Relaxed structures: InGa3O6

A uniaxial stress strained InGa3O6 along [100]. Positive strain is tensile. Indices refer to the conventional cell of the ordered crystal (Cm). The atoms and the rest of the lattice relaxed, so that the only stress is the imposed one.

InGa3O6 (Cm), -1% uniaxial strain along [100], relaxed in PBE (VASP):
{"group": "Cm", "cell": {"a": 12.677, "b": 3.187, "c": 6.027, "beta": 102.86}, "sites": [["Ga", "2a", 0.0971, 0, 0.8004], ["Ga", "2a", 0.154, 0.5, 0.308], ["Ga", "2a", 0.413, 0.5, 0.2052], ["In", "2a", 0.3443, 0, 0.6801], ["O", "2a", 0.0176, 0.5, 0.7555], ["O", "2a", 0.1577, 0, 0.1131], ["O", "2a", 0.1667, 0, 0.5523], ["O", "2a", 0.3224, 0.5, 0.417], ["O", "2a", 0.3337, 0.5, 0.9089], ["O", "2a", 0.4935, 0, 0.2594]]}

InGa3O6 (Cm), -2% uniaxial strain along [100], relaxed in PBE (VASP):
{"group": "Cm", "cell": {"a": 12.549, "b": 3.196, "c": 6.046, "beta": 102.89}, "sites": [["Ga", "2a", 0.0984, 0, 0.8023], ["Ga", "2a", 0.154, 0.5, 0.3082], ["Ga", "2a", 0.4121, 0.5, 0.2035], ["In", "2a", 0.3445, 0, 0.68], ["O", "2a", 0.0187, 0.5, 0.7571], ["O", "2a", 0.1584, 0, 0.1143], ["O", "2a", 0.1661, 0, 0.5515], ["O", "2a", 0.3227, 0.5, 0.418], ["O", "2a", 0.3324, 0.5, 0.9075], ["O", "2a", 0.4927, 0, 0.2577]]}

InGa3O6 (Cm), -3% uniaxial strain along [100], relaxed in PBE (VASP):
{"group": "Cm", "cell": {"a": 12.421, "b": 3.205, "c": 6.066, "beta": 102.94}, "sites": [["Ga", "2a", 0.089, 0, 0.7986], ["Ga", "2a", 0.346, 0, 0.6916], ["Ga", "2a", 0.4001, 0.5, 0.1958], ["In", "2a", 0.1552, 0.5, 0.3204], ["O", "2a", 0.0082, 0.5, 0.7438], ["O", "2a", 0.169, 0, 0.0942], ["O", "2a", 0.1769, 0, 0.5811], ["O", "2a", 0.3346, 0.5, 0.4495], ["O", "2a", 0.3408, 0.5, 0.8843], ["O", "2a", 0.4801, 0, 0.2407]]}

InGa3O6 (Cm), -3% uniaxial strain along [100], other dimensions held, relaxed in PBE (VASP):
{"group": "Cm", "cell": {"a": 12.421, "b": 3.177, "c": 6.001, "beta": 102.5}, "sites": [["Ga", "2a", 0.0992, 0, 0.8038], ["Ga", "2a", 0.1546, 0.5, 0.3086], ["Ga", "2a", 0.4118, 0.5, 0.2015], ["In", "2a", 0.3443, 0, 0.6799], ["O", "2a", 0.0187, 0.5, 0.7595], ["O", "2a", 0.1606, 0, 0.1146], ["O", "2a", 0.1653, 0, 0.5496], ["O", "2a", 0.3231, 0.5, 0.4189], ["O", "2a", 0.3295, 0.5, 0.9074], ["O", "2a", 0.4928, 0, 0.2562]]}
